Relaxed structures: HfZrSnS6

In HfZrSnS6, one Zr atom in 4 was replaced by La or Bi. All runs used one cell of 36 atoms, in which the atoms and the lattice relaxed.

La substituting for Zr in HfZrSnS6 (P3m1), 1 in 4, relaxed in PBE+D3(BJ) (VASP):
{"group": "P3m1", "cell": {"a": 7.381, "c": 16.957}, "sites": [["Hf", "1a", 0, 0, 0.6654], ["Hf", "3d", 0.0001, 0.5001, 0.666], ["La", "1a", 0, 0, 0.3316], ["S", "1b", "1/3", "2/3", 0.0874], ["S", "1b", "1/3", "2/3", 0.4194], ["S", "1b", "1/3", "2/3", 0.7495], ["S", "1c", "2/3", "1/3", 0.2469], ["S", "1c", "2/3", "1/3", 0.5835], ["S", "1c", "2/3", "1/3", 0.9144], ["S", "3d", 0.1666, 0.3332, 0.9145], ["S", "3d", 0.1669, 0.3339, 0.5828], ["S", "3d", 0.1821, 0.3641, 0.244], ["S", "3d", 0.3327, 0.1664, 0.7492], ["S", "3d", 0.3335, 0.1668, 0.0877], ["S", "3d", 0.3613, 0.1806, 0.4214], ["Sn", "1a", 0, 0, 0.0014], ["Sn", "3d", 0.5001, 0.0003, 0.0013], ["Zr", "3d", 0, 0.5, 0.3332]]}

Bi substituting for Zr in HfZrSnS6 (P3m1), 1 in 4, spin-polarized, relaxed in PBE+D3(BJ) (VASP):
{"group": "P3m1", "cell": {"a": 7.322, "c": 17.246}, "sites": [["Bi", "1a", 0, 0, 0.3355], ["Hf", "1a", 0, 0, 0.6662], ["Hf", "3d", 0.0003, 0.5001, 0.6663], ["S", "1b", "1/3", "2/3", 0.0854], ["S", "1b", "1/3", "2/3", 0.4183], ["S", "1b", "1/3", "2/3", 0.7491], ["S", "1c", "2/3", "1/3", 0.2489], ["S", "1c", "2/3", "1/3", 0.5838], ["S", "1c", "2/3", "1/3", 0.9137], ["S", "3d", 0.1666, 0.3333, 0.914], ["S", "3d", 0.1668, 0.3335, 0.5837], ["S", "3d", 0.1747, 0.3493, 0.2466], ["S", "3d", 0.3333, 0.1667, 0.7489], ["S", "3d", 0.3337, 0.1668, 0.0855], ["S", "3d", 0.3526, 0.1763, 0.4215], ["Sn", "1a", 0, 0, 0], ["Sn", "3d", 0.5002, 0.0004, 0.9997], ["Zr", "3d", 0.0003, 0.5002, 0.3334]]}
